ZrMoSi2 (Pmc21)

ZrMoSi2 was derived from ZrTiSi2 (Pmc21) by replacing Ti by Mo.

Method
r2SCAN: meta-GGA DFT, gave the structure
HSE06: hybrid DFT, relaxed for itself
PBEsol: plane-wave DFT, relaxed for itself
PET-OMat-S: machine-learned potential, relaxed for itself

Computing times, on virtual CPUs of a shared AMD EPYC server
Method | k-points | One run
r2SCAN | 10×7×6 | 86 s on 1 CPU
PBEsol | 10×7×6 | 61 s on 1 CPU
r2SCAN+rVV10 | 10×7×6 | 46 s on 1 CPU
HSE06 | 8×6×5 | 69 s on 4 CPUs
PET-OMat-S | n/a | under 1 s on 1 CPU
One run is the wall time to compute the 8-atom cell from scratch, at fixed geometry with those k-points, plus any analysis of its bands, orbitals and charges, which differs between methods.

HSE06 tends to make a metal's bands too wide and its moments too large, so a GGA is often nearer to measurement. The density of states is a broadened average over interpolated bands, and can be 20% or more from the value at the Fermi level itself.

Properties
Method | Formation energy (eV/atom) | Volume per atom (Å³) | Bulk modulus (GPa) | Density of states within 0.4 eV of E_F (states/eV per atom)
r2SCAN | −0.503 | 15.79 | n/a | 0.61
HSE06 | −0.522 | 15.61 | n/a | 0.45
PBEsol | −0.565 | 15.53 | n/a | 0.70
PET-OMat-S | −0.526 | 15.85 | 165 | n/a

It has no band gap in r2SCAN, and the states at the Fermi level are mainly Mo d and Zr d. It has none in HSE06 either.

Stability
At 0 K, PBEsol finds an imaginary vibration in a supercell of 128 atoms, which may only come from too few k-points.

Structure
The crystal is orthorhombic, Pmc21 (No. 26), with a = 3.717 Å, b = 5.076 Å, c = 6.697 Å. Its sites are Si 2a (0, 0.605, 0.133), 2b (1/2, 0.124, 0.716); Mo 2b (1/2, 0.357, 0.354); Zr 2a (0, 0.122, 0.997).